Relaxed structures: AgAlSe2

In AgAlSe2, every Ag atom was replaced by Cu or Au. Each began in the structure of AgAlSe2, and the atoms and the lattice relaxed within its symmetry.

AgAlSe2 (P42/m), relaxed in LDA (VASP):
{"group": "P4_2/m", "cell": {"a": 5.888, "c": 6.044}, "sites": [["Ag", "2c", 0, 0.5, 0], ["Al", "2e", 0, 0, 0.25], ["Se", "4j", 0.1789, 0.7355, 0.5]]}

AuAlSe2 (P42/m), relaxed in PBEsol (our DFT code):
{"group": "P4_2/m", "cell": {"a": 5.893, "c": 6.276}, "sites": [["Al", "2e", 0, 0, 0.25], ["Au", "2c", 0, 0.5, 0], ["Se", "4j", 0.1809, 0.7402, 0.5]]}

AuAlSe2 (P42/m), relaxed in LDA (VASP):
{"group": "P4_2/m", "cell": {"a": 5.749, "c": 6.22}, "sites": [["Al", "2e", 0, 0, 0.25], ["Au", "2c", 0, 0.5, 0], ["Se", "4j", 0.1788, 0.7296, 0.5]]}

AuAlSe2 (P42/m), held on the lattice of AgAlSe2, relaxed in r2SCAN (our DFT code):
{"group": "P4_2/m", "cell": {"a": 6.264, "c": 6.12}, "sites": [["Al", "2e", 0, 0, 0.25], ["Au", "2c", 0, 0.5, 0], ["Se", "4j", 0.1884, 0.7669, 0.5]]}

AuAlSe2 (P42/m), held on the lattice of AgAlSe2, relaxed in PBEsol (our DFT code):
{"group": "P4_2/m", "cell": {"a": 6.064, "c": 6.109}, "sites": [["Al", "2e", 0, 0, 0.25], ["Au", "2c", 0, 0.5, 0], ["Se", "4j", 0.1867, 0.7508, 0.5]]}
